Computed properties of Ag2Al2STe3 (P1)

Ag2Al2STe3 was modelled from Cu2Al2STe3 (C2) by replacing Cu by Ag, then rearranging the S and Te atoms into a pattern of space group P1.

Method
VASP relaxed the cell in HSE06, with PBE PAW potentials (Al, S, Ag, Te_GW), a 450 eV cutoff, Gaussian smearing of 0.02 eV, 25% exact exchange screened at 0.2 1/Å, and energies, forces and stresses corrected to twice the k-points along each axis by r2SCAN's change. A copy was also relaxed with r2SCAN (VASP).

Computing times, on virtual CPUs of a shared Intel Xeon server
Method | k-points | One run
HSE06 (VASP) | 2×2×2 | not given
r2SCAN (VASP) | 4×4×3 | not given
TASK (GPAW) | 4×4×3 | 16 min on 8 CPUs
One run is the wall time to compute the 16-atom cell from scratch, at fixed geometry with those k-points, plus any analysis of its bands, orbitals and charges, which differs between methods. Semilocal runs correct the energies, forces and stresses of HSE06 (VASP) for a coarse k-mesh, and a single run's time leaves them out.

Spin-orbit coupling is left out of the properties listed below, though the crystal holds Te. The formation energy's elemental references include the S8 molecule. The HSE06 k-mesh is coarse, which can put its gap about 0.05 eV off.

Properties
Band gap (eV): HSE06 gives 1.88, r2SCAN gives 1.44
Formation energy (eV/atom): HSE06 gives −0.566, r2SCAN gives −0.527
Volume per atom (Å³): HSE06 gives 28.21, r2SCAN gives 28.05

In HSE06 the gap is direct in this ordered cell; the valence edge is mainly Te p; the conduction edge is mainly Te s, Ag s and Al s. Local-orbital LDA in the program GPAW disagrees on the band gap, giving 0.78 eV. PBEsol in the program GPAW disagrees on the band gap, giving 0.86 eV. The hybrid DD-r2SCANH in the program VASP has no result, as it needs a permittivity, and no sound one was reached.

Stability
At 0 K, the machine-learned potential SevenNet-0 finds no imaginary vibration at the zone centre. In HSE06 another ordering, of space group P1, lies 8 meV/atom lower.

Structure
The crystal is triclinic (P1). Its primitive cell in extended XYZ format, in Å:
16
Lattice="-6.5648 -3.1577 0.1367 -3.7625 3.0632 -5.4458 2.7143 -6.2241 -5.6289" pbc="T T T"
Al -3.347 -0.209 -3.349
Al -6.824 -3.537 -8.897
Al -4.348 -6.397 -7.723
Al -4.361 -0.216 -7.527
S -5.193 -1.383 -2.673
S -5.129 -4.993 -9.386
Te -2.388 -1.714 -8.307
Te -3.781 1.257 -5.459
Te -3.802 -5.095 -5.488
Te 0.286 -4.863 -7.115
Te -6.342 -1.809 -6.943
Te -1.281 -1.671 -3.997
Ag -1.788 -3.318 -6.136
Ag -4.62 -3.058 -0.695
Ag -5.704 -3.161 -4.557
Ag -3.259 -3.467 -10.29